Relaxed structures: Ga2Al2N3As

In Ga2Al2N3As, every Ga atom was replaced by B or In. Each began in the structure of Ga2Al2N3As, and the atoms and the lattice relaxed within its symmetry.

Ga2Al2N3As (Pmm2), relaxed in HSE06 (our DFT code):
{"group": "Pmm2", "cell": {"a": 3.346, "b": 3.383, "c": 9.352}, "sites": [["Al", "1d", 0.5, 0.5, 0.2014], ["Al", "1d", 0.5, 0.5, 0.7656], ["As", "1c", 0.5, 0, 0.3743], ["Ga", "1a", 0, 0, 0.5489], ["Ga", "1a", 0, 0, 0.9811], ["N", "1b", 0, 0.5, 0.0959], ["N", "1b", 0, 0.5, 0.6648], ["N", "1c", 0.5, 0, 0.868]]}

Ga2Al2N3As (Pmm2), relaxed in optB88-vdW (SIESTA):
{"group": "Pmm2", "cell": {"a": 3.379, "b": 3.424, "c": 9.592}, "sites": [["Al", "1d", 0.5, 0.5, 0.2011], ["Al", "1d", 0.5, 0.5, 0.7655], ["As", "1c", 0.5, 0, 0.3741], ["Ga", "1a", 0, 0, 0.5491], ["Ga", "1a", 0, 0, 0.9811], ["N", "1b", 0, 0.5, 0.0972], ["N", "1b", 0, 0.5, 0.6653], ["N", "1c", 0.5, 0, 0.8666]]}

B2Al2N3As (Pmm2), unstable to distortion according to a learned potential, relaxed in r2SCAN (our DFT code):
{"group": "Pmm2", "cell": {"a": 2.812, "b": 3.078, "c": 9.219}, "sites": [["Al", "1d", 0.5, 0.5, 0.238], ["Al", "1d", 0.5, 0.5, 0.8098], ["As", "1b", 0, 0.5, 0.5926], ["B", "1a", 0, 0, 0.0169], ["B", "1a", 0, 0, 0.4469], ["N", "1b", 0, 0.5, 0.1109], ["N", "1c", 0.5, 0, 0.3582], ["N", "1c", 0.5, 0, 0.9268]]}

B2Al2N3As (Pmm2), unstable to distortion according to a learned potential, relaxed in PBEsol (our DFT code):
{"group": "Pmm2", "cell": {"a": 2.795, "b": 3.066, "c": 9.256}, "sites": [["Al", "1d", 0.5, 0.5, 0.2382], ["Al", "1d", 0.5, 0.5, 0.8098], ["As", "1b", 0, 0.5, 0.5916], ["B", "1a", 0, 0, 0.018], ["B", "1a", 0, 0, 0.4454], ["N", "1b", 0, 0.5, 0.1095], ["N", "1c", 0.5, 0, 0.3592], ["N", "1c", 0.5, 0, 0.9284]]}

B2Al2N3As (Pmm2), unstable to distortion according to a learned potential, relaxed in HSE06 (our DFT code):
{"group": "Pmm2", "cell": {"a": 2.788, "b": 3.039, "c": 9.298}, "sites": [["Al", "1d", 0.5, 0.5, 0.2375], ["Al", "1d", 0.5, 0.5, 0.8085], ["As", "1b", 0, 0.5, 0.592], ["B", "1a", 0, 0, 0.0185], ["B", "1a", 0, 0, 0.4459], ["N", "1b", 0, 0.5, 0.1105], ["N", "1c", 0.5, 0, 0.3581], ["N", "1c", 0.5, 0, 0.929]]}

B2Al2N3As (Pmm2), unstable to distortion according to a learned potential, relaxed in optB88-vdW (SIESTA):
{"group": "Pmm2", "cell": {"a": 2.841, "b": 3.12, "c": 9.322}, "sites": [["Al", "1d", 0.5, 0.5, 0.2378], ["Al", "1d", 0.5, 0.5, 0.812], ["As", "1b", 0, 0.5, 0.5917], ["B", "1a", 0, 0, 0.0177], ["B", "1a", 0, 0, 0.4452], ["N", "1b", 0, 0.5, 0.1107], ["N", "1c", 0.5, 0, 0.3575], ["N", "1c", 0.5, 0, 0.9275]]}

In2Al2N3As (Pmm2), relaxed in HSE06 (our DFT code):
{"group": "Pmm2", "cell": {"a": 3.399, "b": 3.579, "c": 10.033}, "sites": [["Al", "1d", 0.5, 0.5, 0.2039], ["Al", "1d", 0.5, 0.5, 0.7654], ["As", "1c", 0.5, 0, 0.3602], ["In", "1a", 0, 0, 0.5514], ["In", "1a", 0, 0, 0.9834], ["N", "1b", 0, 0.5, 0.1096], ["N", "1b", 0, 0.5, 0.6741], ["N", "1c", 0.5, 0, 0.852]]}

In2Al2N3As (Pmm2), relaxed in optB88-vdW (SIESTA):
{"group": "Pmm2", "cell": {"a": 3.449, "b": 3.644, "c": 10.204}, "sites": [["Al", "1d", 0.5, 0.5, 0.2044], ["Al", "1d", 0.5, 0.5, 0.7656], ["As", "1c", 0.5, 0, 0.3593], ["In", "1a", 0, 0, 0.5513], ["In", "1a", 0, 0, 0.9831], ["N", "1b", 0, 0.5, 0.1108], ["N", "1b", 0, 0.5, 0.6754], ["N", "1c", 0.5, 0, 0.8501]]}

In2Al2N3As (Pmm2), held on the lattice of Ga2Al2N3As, relaxed in r2SCAN (our DFT code):
{"group": "Pmm2", "cell": {"a": 3.348, "b": 3.372, "c": 9.389}, "sites": [["Al", "1d", 0.5, 0.5, 0.2028], ["Al", "1d", 0.5, 0.5, 0.7641], ["As", "1c", 0.5, 0, 0.3618], ["In", "1a", 0, 0, 0.5483], ["In", "1a", 0, 0, 0.9807], ["N", "1b", 0, 0.5, 0.1128], ["N", "1b", 0, 0.5, 0.6788], ["N", "1c", 0.5, 0, 0.8506]]}

In2Al2N3As (Pmm2), held on the lattice of Ga2Al2N3As, relaxed in PBEsol (our DFT code):
{"group": "Pmm2", "cell": {"a": 3.331, "b": 3.351, "c": 9.496}, "sites": [["Al", "1d", 0.5, 0.5, 0.2016], ["Al", "1d", 0.5, 0.5, 0.7643], ["As", "1c", 0.5, 0, 0.3621], ["In", "1a", 0, 0, 0.5487], ["In", "1a", 0, 0, 0.9812], ["N", "1b", 0, 0.5, 0.1128], ["N", "1b", 0, 0.5, 0.6779], ["N", "1c", 0.5, 0, 0.8514]]}

In2Al2N3As (Pmm2), held on the lattice of Ga2Al2N3As, relaxed in HSE06 (our DFT code):
{"group": "Pmm2", "cell": {"a": 3.346, "b": 3.383, "c": 9.353}, "sites": [["Al", "1d", 0.5, 0.5, 0.2025], ["Al", "1d", 0.5, 0.5, 0.7645], ["As", "1c", 0.5, 0, 0.3619], ["In", "1a", 0, 0, 0.5494], ["In", "1a", 0, 0, 0.9807], ["N", "1b", 0, 0.5, 0.1115], ["N", "1b", 0, 0.5, 0.6786], ["N", "1c", 0.5, 0, 0.8508]]}

In2Al2N3As (Pmm2), held on the lattice of Ga2Al2N3As, relaxed in optB88-vdW (SIESTA):
{"group": "Pmm2", "cell": {"a": 3.379, "b": 3.424, "c": 9.592}, "sites": [["Al", "1d", 0.5, 0.5, 0.2029], ["Al", "1d", 0.5, 0.5, 0.7644], ["As", "1c", 0.5, 0, 0.3613], ["In", "1a", 0, 0, 0.5489], ["In", "1a", 0, 0, 0.9811], ["N", "1b", 0, 0.5, 0.113], ["N", "1b", 0, 0.5, 0.6785], ["N", "1c", 0.5, 0, 0.8499]]}
